Relaxed structures: Ba2CaAg2S4

One point defect at a time was put into Ba2CaAg2S4: Ca vacancy; Ag vacancy. The perfect cell has 36 atoms. Its lattice was held, and the atoms relaxed.

Ba2CaAg2S4 (C2/m), relaxed in PBEsol:
{"group": "C2/m", "cell": {"a": 15.094, "b": 4.045, "c": 7.414, "beta": 110.62}, "sites": [["Ag", "4i", 0.1797, 0.5, 0.9971], ["Ba", "4i", 0.1308, 0, 0.5683], ["Ca", "2a", 0, 0, 0], ["S", "4i", 0.0172, 0.5, 0.7466], ["S", "4i", 0.206, 0, 0.2221]]}

A neutral Ca vacancy in Ba2CaAg2S4 (C2/m), 36-atom cell, relaxed in PBEsol:
{"group": "C2/m", "cell": {"a": 14.828, "b": 8.09, "c": 15.094, "beta": 110.62}, "sites": [["Ag", "4i", 0.0007, 0.5, 0.6885], ["Ag", "4i", 0.0009, 0, 0.6843], ["Ag", "8j", 0.0126, 0.2352, 0.1585], ["Ba", "4i", 0.2115, 0, 0.8723], ["Ba", "4i", 0.2232, 0.5, 0.8697], ["Ba", "8j", 0.218, 0.2533, 0.3726], ["Ca", "2b", 0, 0.5, 0], ["Ca", "4h", 0, 0.2507, 0.5], ["S", "4i", 0.108, 0.5, 0.2061], ["S", "4i", 0.1166, 0, 0.2211], ["S", "4i", 0.1253, 0.5, 0.4802], ["S", "4i", 0.1259, 0, 0.4824], ["S", "8j", 0.1084, 0.2505, 0.7027], ["S", "8j", 0.1314, 0.2637, 0.9802]]}

A neutral Ag vacancy in Ba2CaAg2S4 (C2/m), 36-atom cell, relaxed in PBEsol:
35
Lattice="0 -8.0895 0 2.6078 4.0448 -6.9401 12.4859 -4.0448 6.9325" pbc="T T T"
S 5.104 -4.045 -5.462
S 5.138 0 -5.472
Ba 7.051 -2.062 -3.979
Ba 7.051 2.062 -3.979
Ba 3.116 -4.045 -3.01
Ba 3.146 0 -2.945
S 8.466 0 -1.764
S 0.932 -6.069 -1.749
S 8.435 -4.045 -1.72
S 0.932 -2.02 -1.749
S 4.995 -6.065 -1.542
S 4.995 -2.024 -1.542
Ca 0.03 -8.09 0.015
Ag 10.237 -8.09 0.004
Ag 2.841 -6.119 -0.043
Ca 7.448 -6.124 -0.004
Ag 12.366 -6.057 -0.005
Ca 0.034 -4.045 0.009
Ag 4.872 -4.045 -0.043
Ag 10.198 -4.045 0.035
Ag 2.841 -1.971 -0.043
Ca 7.448 -1.966 -0.004
Ag 12.366 -2.032 -0.005
S 10.087 -6.072 1.528
S 10.087 -2.017 1.528
S 14.163 -6.058 1.747
S 14.163 -2.031 1.747
S 6.661 -8.09 1.821
S 6.606 -4.045 1.76
Ba 12.026 -8.09 3.003
Ba 12.028 -4.045 3.012
Ba 7.998 -10.092 3.934
Ba 7.998 -6.087 3.934
S 9.958 -8.09 5.414
S 9.951 -4.045 5.424
